Computed properties of Ta2WRu3 (Cmmm)

This crystal was modelled from Nb2WRu3 (Cmmm; itself made from NbRu by substitution) by replacing Nb by Ta.

GPAW relaxed the cell in PBE, with GPAW's PBE PAW data sets, plane waves to 550 eV, Gaussian smearing of 0.1 eV. A copy was also relaxed with the machine-learned potential SevenNet-0.

Computing times, on virtual CPUs of a shared server
Method | k-points | One run
PBE (GPAW) | 10×10×11 | 2.3 min on 8 CPUs
SCAN (VASP) | 10×10×11 | not given
SevenNet-0 | n/a | under 1 s on 1 CPU
One run is the wall time to compute the 6-atom cell from scratch, at fixed geometry with those k-points, plus any analysis of its bands, orbitals and charges, which differs between methods.

A machine-learned potential finds that this structure, once disturbed, distorts and gains at least 93 meV per atom. The density of states is a broadened average over interpolated bands, and can be 20% or more from the value at the Fermi level itself. A review of the runs doubts the density of states, as the k-mesh, or the interpolation on it, may be too coarse.

Formation energy (eV/atom): PBE gives −0.128, SevenNet-0 gives −0.240
Volume per atom (Å³): PBE gives 15.68, SevenNet-0 gives 15.74
Bulk modulus (GPa): SevenNet-0 gives 252
Density of states at E_F (states/eV per atom): PBE gives 1.14

It has no band gap in PBE, and the states at the Fermi level are mainly Ru d, Ta d and W d.

At 0 K, SevenNet-0 finds a vibration that is very soft or unstable.

The crystal is orthorhombic (Cmmm). Its primitive cell in extended XYZ format, in Å:
6
Lattice="2.1025 -6.3118 0 2.1025 6.3118 0 0 0 3.5437" pbc="T T T"
Ta 2.102 2.033 0
Ta 2.102 -2.033 0
Ru 2.102 4.217 1.772
Ru 2.102 0 1.772
Ru 2.102 -4.217 1.772
W 0 0 0